Relaxed structures: Pt4PdNi3Ge8

In Pt4PdNi3Ge8, one Ni atom in 6 (site 3 of 3) was replaced by Co or Cu. All runs used one cell of 32 atoms, in which the atoms and the lattice relaxed.

Pt4PdNi3Ge8 (Cm), relaxed in r2SCAN:
{"group": "Cm", "cell": {"a": 11.177, "b": 7.2, "c": 6.055, "beta": 90.01}, "sites": [["Ge", "2a", 0.0329, 0, 0.9372], ["Ge", "2a", 0.0348, 0.5, 0.9216], ["Ge", "2a", 0.2805, 0.5, 0.5623], ["Ge", "2a", 0.2814, 0, 0.5809], ["Ge", "4b", 0.2166, 0.256, 0.1015], ["Ge", "4b", 0.473, 0.2616, 0.3988], ["Ni", "2a", 0.1218, 0.5, 0.3002], ["Ni", "2a", 0.1264, 0, 0.3015], ["Ni", "2a", 0.3723, 0.5, 0.1979], ["Pd", "2a", 0.3738, 0, 0.1992], ["Pt", "4b", 0.1247, 0.248, 0.6852], ["Pt", "4b", 0.3738, 0.2565, 0.814]]}

Pt4PdNi3Ge8 (Cm), relaxed in PBEsol:
{"group": "Cm", "cell": {"a": 11.139, "b": 7.18, "c": 5.996, "beta": 90.01}, "sites": [["Ge", "2a", 0.2166, 0.5, 0.5825], ["Ge", "2a", 0.2189, 0, 0.562], ["Ge", "2a", 0.4647, 0, 0.9204], ["Ge", "2a", 0.4654, 0.5, 0.9371], ["Ge", "4b", 0.0281, 0.238, 0.396], ["Ge", "4b", 0.2842, 0.2435, 0.1045], ["Ni", "2a", 0.1294, 0, 0.1934], ["Ni", "2a", 0.3739, 0.5, 0.3055], ["Ni", "2a", 0.3807, 0, 0.3044], ["Pd", "2a", 0.1275, 0.5, 0.196], ["Pt", "4b", 0.125, 0.2424, 0.816], ["Pt", "4b", 0.3741, 0.252, 0.6829]]}

Pt4PdNi3Ge8 (Cm), relaxed in HSE06:
{"group": "Cm", "cell": {"a": 11.249, "b": 7.123, "c": 6.023, "beta": 90.03}, "sites": [["Ge", "2a", 0.2174, 0.5, 0.5808], ["Ge", "2a", 0.2196, 0, 0.5612], ["Ge", "2a", 0.4653, 0, 0.9213], ["Ge", "2a", 0.4664, 0.5, 0.9384], ["Ge", "4b", 0.0278, 0.2374, 0.399], ["Ge", "4b", 0.2835, 0.2435, 0.102], ["Ni", "2a", 0.1283, 0, 0.1967], ["Ni", "2a", 0.3727, 0.5, 0.303], ["Ni", "2a", 0.3796, 0, 0.3021], ["Pd", "2a", 0.1263, 0.5, 0.1974], ["Pt", "4b", 0.126, 0.2425, 0.8158], ["Pt", "4b", 0.3749, 0.2525, 0.6828]]}

Co substituting for Ni (site 3 of 3) in Pt4PdNi3Ge8 (Cm), 1 in 6, relaxed in r2SCAN:
32
Lattice="0 7.1714 0 -5.5829 -3.5857 6.061 5.5845 3.5857 6.0625" pbc="T T T"
Ge -0.387 3.586 0.472
Pt -1.391 1.79 1.906
Pt -1.391 5.382 1.906
Ge 2.449 7.171 2.661
Ge 0.28 1.688 3.657
Ge 0.28 5.484 3.657
Co -1.41 0 4.236
Ni -1.366 3.586 4.242
Pd 1.403 3.586 4.845
Pd -4.185 0 4.854
Ni -4.143 3.586 4.861
Ni 1.435 7.171 4.875
Ge -2.404 1.811 5.436
Ge -2.404 5.36 5.436
Ge 3.164 5.421 5.454
Ge 3.164 8.922 5.454
Ge -0.381 0 6.427
Ge 5.223 3.586 6.443
Ge -0.399 3.586 6.527
Pt -4.161 -1.843 7.182
Pt -4.161 1.843 7.182
Pt 1.404 1.756 7.193
Pt 1.404 5.415 7.193
Pt -1.391 1.78 7.973
Pt -1.391 5.392 7.973
Ge -3.149 0 8.603
Ge 2.47 3.586 8.622
Ge 2.448 7.171 8.711
Ge 0.307 1.706 9.7
Ge 0.307 5.466 9.7
Ni -1.41 0 10.296
Ni -1.355 3.586 10.299

Co substituting for Ni (site 3 of 3) in Pt4PdNi3Ge8 (Cm), 1 in 6, relaxed in PBEsol:
32
Lattice="0 7.1516 0 -5.5626 -3.5758 6.007 5.5647 3.5758 6.0089" pbc="T T T"
Ge -0.388 3.576 0.476
Pt -1.397 1.784 1.899
Pt -1.397 5.368 1.899
Ge 2.437 7.152 2.641
Ge 0.288 1.679 3.642
Ge 0.288 5.473 3.642
Co -1.404 0 4.181
Ni -1.333 3.576 4.18
Pd -4.157 0 4.829
Ni -4.106 3.576 4.842
Pd 1.41 3.576 4.82
Ni 1.451 7.152 4.859
Ge -2.389 1.81 5.37
Ge -2.389 5.341 5.37
Ge 3.161 5.408 5.388
Ge 3.161 8.895 5.388
Ge -0.396 0 6.37
Ge 5.186 3.576 6.383
Ge -0.402 3.576 6.478
Pt -4.159 -1.849 7.108
Pt 1.387 1.742 7.118
Pt -4.159 1.849 7.108
Pt 1.387 5.409 7.118
Pt -1.398 1.773 7.914
Pt -1.398 5.379 7.914
Ge -3.161 0 8.517
Ge 2.44 3.576 8.536
Ge 2.435 7.152 8.635
Ge 0.317 1.698 9.63
Ge 0.317 5.454 9.63
Ni -1.404 0 10.18
Ni -1.32 3.576 10.186

Co substituting for Ni (site 3 of 3) in Pt4PdNi3Ge8 (Cm), 1 in 6, relaxed in HSE06:
32
Lattice="0 7.119 0 -5.5968 -3.5595 6.0244 5.6007 3.5595 6.028" pbc="T T T"
Ge -0.388 3.559 0.474
Pt -1.397 1.778 1.909
Pt -1.397 5.341 1.909
Ge 0.289 1.665 3.641
Ge 0.289 5.454 3.641
Co -1.423 0 4.199
Ni -1.352 3.559 4.203
Pd -4.197 0 4.837
Ni -4.144 3.559 4.836
Pd 1.405 3.559 4.83
Ni 1.45 7.119 4.855
Ge -2.407 1.798 5.392
Ge -2.407 5.321 5.392
Ge 3.176 5.383 5.419
Ge 3.176 8.855 5.419
Ge -0.387 0 6.378
Ge 5.23 3.559 6.404
Ge -0.409 3.559 6.494
Pt -4.171 -1.839 7.128
Pt 1.404 1.742 7.141
Pt -4.171 1.839 7.128
Pt 1.404 5.376 7.141
Pt -1.397 1.755 7.939
Pt -1.397 5.364 7.939
Ge -3.178 0 8.552
Ge 2.472 3.559 8.575
Ge -3.133 3.559 8.673
Ge 2.453 7.119 8.66
Ge 0.317 1.686 9.647
Ge 0.317 5.433 9.647
Ni -1.422 0 10.228
Ni -1.338 3.559 10.231

Cu substituting for Ni (site 3 of 3) in Pt4PdNi3Ge8 (Cm), 1 in 6, relaxed in r2SCAN:
32
Lattice="0 7.2345 0 -5.593 -3.6173 6.0759 5.5845 3.6173 6.068" pbc="T T T"
Ge -0.385 3.617 0.461
Pt -1.397 1.794 1.903
Pt -1.397 5.44 1.903
Ge 0.335 1.772 3.62
Ge 0.335 5.463 3.62
Cu -1.413 0 4.225
Ni -1.354 3.617 4.254
Ni 1.383 7.235 4.847
Pd -4.154 0 4.852
Ni -4.187 3.617 4.878
Pd 1.425 3.617 4.873
Ge 3.164 5.478 5.449
Ge 3.164 8.991 5.449
Ge -2.444 1.899 5.485
Ge -2.444 5.335 5.485
Ge -0.363 0 6.492
Ge 5.207 3.617 6.455
Ge -0.379 3.617 6.557
Pt -4.197 -1.849 7.214
Pt 1.408 1.748 7.195
Pt -4.197 1.849 7.214
Pt 1.408 5.487 7.195
Pt -1.401 1.802 7.988
Pt -1.401 5.433 7.988
Ge -3.132 0 8.622
Ge 2.405 3.617 8.573
Ge -3.141 3.617 8.731
Ge 2.453 7.235 8.738
Ge 0.289 1.73 9.732
Ge 0.289 5.504 9.732
Ni -1.416 0 10.325
Ni -1.37 3.617 10.329

Cu substituting for Ni (site 3 of 3) in Pt4PdNi3Ge8 (Cm), 1 in 6, relaxed in PBEsol:
32
Lattice="0 7.2118 0 -5.5776 -3.6059 6.0104 5.5711 3.6059 6.0043" pbc="T T T"
Ge -0.391 3.606 0.467
Pt -1.407 1.787 1.901
Pt -1.407 5.425 1.901
Ge 2.438 7.212 2.628
Ge 0.348 1.764 3.601
Ge 0.348 5.448 3.601
Cu -1.407 0 4.146
Ni -1.319 3.606 4.183
Pd -4.128 0 4.822
Pd 1.439 3.606 4.843
Ni 1.4 7.212 4.824
Ni -4.162 3.606 4.854
Ge -2.425 1.894 5.406
Ge -2.425 5.317 5.406
Ge 3.166 5.467 5.372
Ge 3.166 8.957 5.372
Ge -0.387 0 6.418
Ge 5.174 3.606 6.39
Ge -0.381 3.606 6.496
Pt -4.197 -1.851 7.124
Pt 1.393 1.729 7.107
Pt -4.197 1.851 7.124
Pt 1.393 5.482 7.107
Pt -1.408 1.796 7.917
Pt -1.408 5.416 7.917
Ge -3.143 0 8.518
Ge 2.372 3.606 8.472
Ge 2.44 7.212 8.65
Ge 0.303 1.722 9.646
Ge 0.303 5.49 9.646
Ni -1.408 0 10.19
Ni -1.336 3.606 10.191

Cu substituting for Ni (site 3 of 3) in Pt4PdNi3Ge8 (Cm), 1 in 6, relaxed in HSE06:
32
Lattice="0 7.1725 0 -5.6267 -3.5862 6.0352 5.622 3.5862 6.0309" pbc="T T T"
Ge -0.39 3.586 0.462
Pt -1.409 1.769 1.908
Pt -1.409 5.404 1.908
Ge 0.356 1.76 3.594
Ge 0.356 5.412 3.594
Cu -1.427 0 4.169
Ni -1.344 3.586 4.21
Pd -4.171 0 4.834
Ni 1.389 7.172 4.826
Ni -4.214 3.586 4.86
Pd 1.441 3.586 4.859
Ge -2.456 1.894 5.448
Ge -2.456 5.278 5.448
Ge 3.187 5.438 5.409
Ge 3.187 8.907 5.409
Ge -0.381 0 6.449
Ge 5.232 3.586 6.411
Ge -0.374 3.586 6.52
Pt 1.418 1.717 7.139
Pt 1.418 5.456 7.139
Pt -4.225 -1.836 7.157
Pt -4.225 1.836 7.157
Pt -1.411 1.787 7.954
Pt -1.411 5.385 7.954
Ge 2.394 3.586 8.508
Ge -3.158 0 8.563
Ge -3.161 3.586 8.679
Ge 2.473 7.172 8.693
Ge 0.304 1.712 9.673
Ge 0.304 5.461 9.673
Ni -1.43 0 10.245
Ni -1.359 3.586 10.248
